Computed properties of Cd3HgSe3S (Amm2)

This crystal was derived from Cd3HgTe4 (Amm2; itself made from CdTe by substitution) by replacing Te by S, then replacing 75% of the S by Se in an ordered pattern.

How was it computed?
Structure relaxed by r2SCAN in the program VASP. Relaxed separately: the hybrid HSE06 (VASP) and PBEsol (VASP).

Computing times, on virtual CPUs of a shared Intel Xeon server
Method | k-points | One run
r2SCAN (VASP) | 6×4×4 | 4.4 min on 1 CPU
PBEsol (VASP) | 6×4×4 | 2.3 min on 1 CPU
MS2 (VASP) | 6×4×4 | 2.5 min on 2 CPUs
HSE06 (VASP) | 4×2×2 | 2.9 min on 8 CPUs
One run is the wall time to compute the 8-atom cell from scratch, at fixed geometry with those k-points, plus any analysis of its bands, orbitals and charges, which differs between methods. Semilocal runs correct the energies, forces and stresses of HSE06 (VASP) for a coarse k-mesh, and a single run's time leaves them out.

Spin-orbit coupling is left out of the properties listed below, though the crystal holds Hg. The formation energy's elemental references include the S8 molecule. The HSE06 k-mesh is coarse, which can put its gap about 0.05 eV off.

Where are the atoms?
The crystal is orthorhombic (Amm2). Its primitive cell in extended XYZ format, in Å:
8
Lattice="4.3097 0 0 0 4.3048 6.0816 0 -4.3048 6.0816" pbc="T T T"
Cd 0 0 0.004
Cd 2.155 2.099 9.086
Cd 2.155 -2.099 9.086
S 2.155 0 7.613
Se 0 2.155 4.551
Se 0 -2.155 4.551
Se 2.155 0 1.532
Hg 0 0 6.15

Hg has 2 S at 2.60 and 2 Se at 2.68 Å.

What is known of its stability?
At 0 K, PBEsol finds no imaginary vibration at the zone centre. Its r2SCAN energy of mixing from Cd3HgS4 and Cd3HgSe4 in the Amm2 structure is +9 meV/atom.

What does the calculation predict?
Property | r2SCAN | HSE06 | PBEsol
Band gap (eV) | 0.55 | 1.08 | 0.09
Formation energy (eV/atom) | −0.617 | −0.625 | −0.467
Volume per atom (Å³) | 28.21 | 28.27 | 27.54
Bulk modulus (GPa) | 53 | n/a | 54
Harmonic-mean electron mass (m_e) | 0.062 | 0.093 | n/a
Harmonic-mean hole mass (m_e) | 0.16 | 0.23 | n/a

In r2SCAN the gap is direct; the valence edge is mainly Se p; the conduction edge is mainly Hg s, Cd s and Se s.